Relaxed structures: Tl4ZrS4

In Tl4ZrS4, one S atom in 12 (2-fold site) was replaced by O or P. All runs used one cell of 27 atoms, in which the atoms and the lattice relaxed.

Tl4ZrS4 (C2/m), relaxed in LDA (CP2K):
{"group": "C2/m", "cell": {"a": 13.627, "b": 3.781, "c": 10.215, "beta": 122.73}, "sites": [["S", "4i", 0.0996, 0.5, 0.9426], ["S", "4i", 0.1688, 0, 0.2821], ["Tl", "4i", 0.0848, 0.5, 0.4022], ["Tl", "4i", 0.1866, 0, 0.765], ["Zr", "2a", 0, 0, 0]]}

O substituting for S (2-fold site) in Tl4ZrS4 (C2/m), 1 in 12, relaxed in r2SCAN+rVV10 (our DFT code):
27
Lattice="7.0118 5.6699 -0.0787 -7.0118 5.6699 0.0787 -5.7032 0 8.8052" pbc="T T T"
O -1.051 5.67 0.28
S -1.727 2.018 0.499
S -1.727 9.322 0.499
Tl 3.094 5.67 2.027
Tl -4.1 3.835 2.101
Tl -4.1 7.505 2.101
S 0.794 3.797 2.443
S 0.794 7.543 2.443
S -6.421 5.67 2.554
Tl -1.142 1.966 3.501
Tl -1.082 5.67 3.501
Tl -1.142 9.374 3.501
Tl -4.595 5.67 5.263
Tl -4.638 1.829 5.361
Tl -4.638 9.511 5.361
S -6.421 3.805 6.33
S 0.401 5.67 6.282
S -6.421 7.534 6.33
Tl -1.784 3.71 6.72
Tl -1.784 7.63 6.72
Tl -8.665 5.67 6.993
S -4.058 1.85 8.305
S -3.828 5.67 8.25
S -4.058 9.49 8.305
Zr 1.229 5.67 8.724
Zr -5.733 3.949 8.801
Zr -5.733 7.391 8.801

O substituting for S (2-fold site) in Tl4ZrS4 (C2/m), 1 in 12, relaxed in rVV10 (our DFT code):
27
Lattice="7.0736 5.774 -0.0581 -7.0736 5.774 0.0581 -5.7264 0 8.9075" pbc="T T T"
Zr -0.042 4.031 0.002
Zr -0.042 7.517 0.002
O -1.064 5.774 0.307
S -1.731 2.062 0.518
S -1.731 9.486 0.518
Tl 3.175 5.774 2.031
Tl -4.079 3.912 2.083
Tl -4.079 7.636 2.083
S 0.832 3.864 2.456
S 0.832 7.684 2.456
S -6.467 5.774 2.555
Tl -1.124 2.007 3.575
Tl -1.064 5.774 3.558
Tl -1.124 9.542 3.575
Tl -4.637 5.774 5.289
Tl -4.683 1.862 5.388
Tl -4.683 9.686 5.388
S -6.47 3.879 6.423
S 0.407 5.774 6.395
S -6.47 7.669 6.423
Tl -1.811 3.775 6.831
Tl -1.811 7.773 6.831
Tl -8.773 5.774 7.085
S -3.85 5.774 8.335
S -4.077 1.878 8.391
S -4.077 9.67 8.391
Zr 1.278 5.774 8.847

O substituting for S (2-fold site) in Tl4ZrS4 (C2/m), 1 in 12, relaxed in LDA (CP2K):
27
Lattice="6.8254 5.5894 -0.0832 -6.8254 5.5894 0.0832 -5.5589 0 8.6586" pbc="T T T"
Zr 6.718 5.589 -0.074
O -1.037 5.589 0.278
S -1.705 2.007 0.499
S -1.705 9.172 0.499
Tl 3.074 5.589 1.995
Tl -3.951 3.811 2.077
Tl -3.951 7.368 2.077
S 0.818 3.742 2.399
S 0.818 7.437 2.399
S -6.284 5.589 2.542
Tl -1.071 5.589 3.436
Tl -1.127 1.975 3.469
Tl -1.127 9.204 3.469
Tl -4.458 5.589 5.146
Tl -4.514 1.768 5.256
Tl -4.514 9.411 5.256
S -6.248 3.744 6.209
S 0.321 5.589 6.183
S -6.248 7.435 6.209
Tl -1.792 3.633 6.6
Tl -1.792 7.546 6.6
Tl -8.478 5.589 6.879
S -3.698 5.589 8.102
S -3.945 1.805 8.166
S -3.945 9.373 8.166
Zr -5.579 3.887 8.65
Zr -5.579 7.292 8.65

P substituting for S (2-fold site) in Tl4ZrS4 (C2/m), 1 in 12, relaxed in r2SCAN+rVV10 (our DFT code):
27
Lattice="6.9575 5.7933 0.1021 -6.9575 5.7933 -0.1021 -5.434 0 8.5786" pbc="T T T"
Zr -6.948 5.793 -0.094
Zr -0.048 3.881 0.025
Zr -0.048 7.705 0.025
S -1.711 1.909 0.512
S -1.711 9.677 0.512
P -1.794 5.793 0.566
Tl -3.857 3.894 1.871
Tl -3.857 7.692 1.871
Tl 3.011 5.793 2.05
S -6.15 5.793 2.347
S 0.8 3.833 2.447
S 0.8 7.754 2.447
Tl -0.985 5.793 3.42
Tl -1.006 1.911 3.505
Tl -1.006 9.676 3.505
Tl -4.399 1.949 5.091
Tl -4.416 5.793 5.077
Tl -4.399 9.638 5.091
S -6.218 3.872 6.135
S -6.218 7.715 6.135
S 0.776 5.793 6.244
Tl -1.482 3.882 6.609
Tl -8.475 5.793 6.616
Tl -1.482 7.705 6.609
S -3.771 1.938 8.073
S -3.801 5.793 8.081
S -3.771 9.648 8.073

P substituting for S (2-fold site) in Tl4ZrS4 (C2/m), 1 in 12, relaxed in rVV10 (our DFT code):
27
Lattice="7.0586 5.8994 0.13 -7.0586 5.8994 -0.13 -5.4798 0 8.6709" pbc="T T T"
Zr -7.043 5.899 -0.124
Zr -0.044 3.952 0.022
Zr -0.044 7.847 0.022
S -1.707 1.945 0.532
S -1.707 9.854 0.532
P -1.78 5.899 0.569
Tl -3.895 3.958 1.866
Tl -3.895 7.84 1.866
Tl 3.091 5.899 2.054
S -6.227 5.899 2.333
S 0.828 3.908 2.458
S 0.828 7.891 2.458
Tl -0.973 5.899 3.501
Tl -0.991 1.95 3.576
Tl -0.991 9.849 3.576
Tl -4.466 1.98 5.111
Tl -4.479 5.899 5.1
Tl -4.466 9.818 5.111
S -6.293 3.941 6.212
S -6.293 7.858 6.212
S 0.798 5.899 6.349
Tl -1.508 3.952 6.731
Tl -8.599 5.899 6.687
Tl -1.508 7.847 6.731
S -3.807 1.97 8.142
S -3.837 5.899 8.149
S -3.807 9.829 8.142

P substituting for S (2-fold site) in Tl4ZrS4 (C2/m), 1 in 12, relaxed in LDA (CP2K):
27
Lattice="6.8348 5.6941 0.1293 -6.8348 5.6941 -0.1293 -5.3016 0 8.374" pbc="T T T"
Zr -6.819 5.694 -0.119
Zr -0.049 3.812 0.023
Zr -0.049 7.576 0.023
S -1.69 1.874 0.516
S -1.69 9.515 0.516
P -1.776 5.694 0.578
Tl -3.762 3.819 1.818
Tl -3.762 7.569 1.818
Tl 2.975 5.694 2.009
S -6.02 5.694 2.282
S 0.799 3.764 2.41
S 0.799 7.624 2.41
Tl -0.961 5.694 3.376
Tl -0.987 1.874 3.462
Tl -0.987 9.514 3.462
Tl -4.288 1.915 4.922
Tl -4.303 5.694 4.91
Tl -4.288 9.473 4.922
S -6.088 3.803 5.967
S -6.088 7.585 5.967
S 0.787 5.694 6.105
Tl -8.302 5.694 6.448
Tl -1.447 3.821 6.467
Tl -1.447 7.568 6.467
S -3.659 1.913 7.866
S -3.69 5.694 7.869
S -3.659 9.475 7.866
